Relaxed structures: Ta2Nb2Ir5

In Ta2Nb2Ir5, every Ir atom was replaced by Ni or Ru. Each began in the structure of Ta2Nb2Ir5, and the atoms and the lattice relaxed within its symmetry.

Ta2Nb2Ir5 (Immm), relaxed in HSE06:
{"group": "Immm", "cell": {"a": 3.912, "b": 8.301, "c": 8.688}, "sites": [["Ir", "2a", 0, 0, 0], ["Ir", "8l", 0, 0.3283, 0.3424], ["Nb", "4i", 0, 0, 0.3061], ["Ta", "4g", 0, 0.3223, 0]]}

Ta2Nb2Ir5 (Immm), relaxed in HSE12:
{"group": "Immm", "cell": {"a": 3.907, "b": 8.282, "c": 8.693}, "sites": [["Ir", "2a", 0, 0, 0], ["Ir", "8l", 0, 0.328, 0.3429], ["Nb", "4i", 0, 0, 0.3058], ["Ta", "4g", 0, 0.3226, 0]]}

Ta2Nb2Ni5 (Immm), relaxed in PBEsol:
{"group": "Immm", "cell": {"a": 3.595, "b": 8.206, "c": 8.265}, "sites": [["Nb", "4i", 0, 0, 0.3133], ["Ni", "2a", 0, 0, 0], ["Ni", "8l", 0, 0.3414, 0.3436], ["Ta", "4g", 0, 0.3159, 0]]}

Ta2Nb2Ni5 (Immm), relaxed in HSE06:
{"group": "Immm", "cell": {"a": 3.606, "b": 8.234, "c": 8.299}, "sites": [["Nb", "4i", 0, 0, 0.313], ["Ni", "2a", 0, 0, 0], ["Ni", "8l", 0, 0.3427, 0.3455], ["Ta", "4g", 0, 0.317, 0]]}

Ta2Nb2Ni5 (Immm), relaxed in HSE12:
{"group": "Immm", "cell": {"a": 3.608, "b": 8.218, "c": 8.275}, "sites": [["Nb", "4i", 0, 0, 0.3127], ["Ni", "2a", 0, 0, 0], ["Ni", "8l", 0, 0.3438, 0.3467], ["Ta", "4g", 0, 0.3171, 0]]}

Ta2Nb2Ru5 (Immm), relaxed in PBEsol:
{"group": "Immm", "cell": {"a": 3.937, "b": 8.354, "c": 8.365}, "sites": [["Nb", "4g", 0, 0.3107, 0], ["Ru", "2a", 0, 0, 0], ["Ru", "8l", 0, 0.3359, 0.3357], ["Ta", "4i", 0, 0, 0.3101]]}

Ta2Nb2Ru5 (Immm), relaxed in HSE06:
{"group": "Immm", "cell": {"a": 3.988, "b": 8.319, "c": 8.341}, "sites": [["Nb", "4g", 0, 0.3084, 0], ["Ru", "2a", 0, 0, 0], ["Ru", "8l", 0, 0.3371, 0.3369], ["Ta", "4i", 0, 0, 0.3077]]}

Ta2Nb2Ru5 (Immm), relaxed in HSE12:
{"group": "Immm", "cell": {"a": 3.992, "b": 8.3, "c": 8.326}, "sites": [["Nb", "4g", 0, 0.3082, 0], ["Ru", "2a", 0, 0, 0], ["Ru", "8l", 0, 0.3373, 0.3371], ["Ta", "4i", 0, 0, 0.3074]]}

Ta2Nb2Ni5 (Immm), held on the lattice of Ta2Nb2Ir5, relaxed in r2SCAN:
{"group": "Immm", "cell": {"a": 3.923, "b": 8.359, "c": 8.688}, "sites": [["Nb", "4i", 0, 0, 0.3042], ["Ni", "2a", 0, 0, 0], ["Ni", "8l", 0, 0.3211, 0.3425], ["Ta", "4g", 0, 0.3211, 0]]}

Ta2Nb2Ni5 (Immm), held on the lattice of Ta2Nb2Ir5, relaxed in PBEsol:
{"group": "Immm", "cell": {"a": 3.897, "b": 8.39, "c": 8.574}, "sites": [["Nb", "4i", 0, 0, 0.3059], ["Ni", "2a", 0, 0, 0], ["Ni", "8l", 0, 0.3236, 0.3403], ["Ta", "4g", 0, 0.3202, 0]]}

Ta2Nb2Ni5 (Immm), held on the lattice of Ta2Nb2Ir5, relaxed in HSE06:
{"group": "Immm", "cell": {"a": 3.912, "b": 8.301, "c": 8.687}, "sites": [["Nb", "4i", 0, 0, 0.3052], ["Ni", "2a", 0, 0, 0], ["Ni", "8l", 0, 0.3165, 0.3427], ["Ta", "4g", 0, 0.323, 0]]}

Ta2Nb2Ni5 (Immm), held on the lattice of Ta2Nb2Ir5, relaxed in HSE12:
{"group": "Immm", "cell": {"a": 3.907, "b": 8.283, "c": 8.691}, "sites": [["Nb", "4i", 0, 0, 0.3054], ["Ni", "2a", 0, 0, 0], ["Ni", "8l", 0, 0.315, 0.3441], ["Ta", "4g", 0, 0.3229, 0]]}
